Relaxed structures: BiSbSe3

In a sheet of BiSbSe3, every Bi atom was replaced by Ga, As or In. Each began in the structure of BiSbSe3, and the atoms and the in-plane lattice relaxed within its symmetry.

A sheet of GaSbSe3, unstable to distortion according to a learned potential, relaxed in PBEsol (VASP):
5
Lattice="3.8499 0 0 -1.9249 3.3341 0 0 0 19.4869" pbc="T T F"
Se 0 2.223 6.723
Ga 1.925 1.111 7.918
Se 0 0 9.604
Sb 0 2.223 11.513
Se 1.925 1.111 13.127

A sheet of AsSbSe3, relaxed in PBEsol (VASP):
5
Lattice="3.8669 0 0 -1.9335 3.3489 0 0 0 19.4393" pbc="T T F"
Se 0 2.233 6.528
As 1.933 1.116 7.923
Se 0 0 9.622
Sb 0 2.233 11.532
Se 1.933 1.116 13.16

A sheet of InSbSe3, held on the lattice of BiSbSe3, relaxed in PBEsol (VASP):
5
Lattice="4.0531 0 0 -2.0265 3.5101 0 0 0 19.9189" pbc="T T F"
Se 0 2.34 6.866
In 2.027 1.17 8.151
Se 0 0 9.936
Sb 0 2.34 11.762
Se 2.027 1.17 13.269
